Relaxed structures: Ca2TaSnO6

Hydrostatic pressure was applied to Ca2TaSnO6. The atoms and the lattice relaxed at each pressure.

Ca2TaSnO6 (P4/mmm), at 2.5 GPa, relaxed in LDA (VASP):
{"group": "P4/mmm", "cell": {"a": 5.613, "c": 3.957}, "sites": [["Ca", "2e", 0, 0.5, 0.5], ["O", "1b", 0, 0, 0.5], ["O", "1d", 0.5, 0.5, 0.5], ["O", "4j", 0.2509, 0.2509, 0], ["Sn", "1a", 0, 0, 0], ["Ta", "1c", 0.5, 0.5, 0]]}

Ca2TaSnO6 (P4/mmm), at 5 GPa, relaxed in LDA (VASP):
{"group": "P4/mmm", "cell": {"a": 5.588, "c": 3.941}, "sites": [["Ca", "2e", 0, 0.5, 0.5], ["O", "1b", 0, 0, 0.5], ["O", "1d", 0.5, 0.5, 0.5], ["O", "4j", 0.2507, 0.2507, 0], ["Sn", "1a", 0, 0, 0], ["Ta", "1c", 0.5, 0.5, 0]]}

Ca2TaSnO6 (P4/mmm), at 10 GPa, relaxed in LDA (VASP):
{"group": "P4/mmm", "cell": {"a": 5.544, "c": 3.911}, "sites": [["Ca", "2e", 0, 0.5, 0.5], ["O", "1b", 0, 0, 0.5], ["O", "1d", 0.5, 0.5, 0.5], ["O", "4j", 0.2504, 0.2504, 0], ["Sn", "1a", 0, 0, 0], ["Ta", "1c", 0.5, 0.5, 0]]}
